Relaxed structures: TaNbC2

In TaNbC2, every Nb atom was replaced by Mo or Hf. Each began in the structure of TaNbC2, and the atoms and the lattice relaxed within its symmetry.

TaMoC2 (C2/m), held on the lattice of TaNbC2, relaxed in PBE (Quantum ESPRESSO):
{"group": "C2/m", "cell": {"a": 10.51, "b": 3.167, "c": 8.947, "beta": 115.18}, "sites": [["C", "4i", 0.0022, 0, 0.249], ["C", "4i", 0.1672, 0.5, 0.5842], ["C", "4i", 0.1685, 0.5, 0.0811], ["Mo", "2a", 0, 0, 0], ["Mo", "4i", 0.1509, 0.5, 0.836], ["Ta", "2c", 0, 0, 0.5], ["Ta", "4i", 0.1677, 0.5, 0.3234]]}
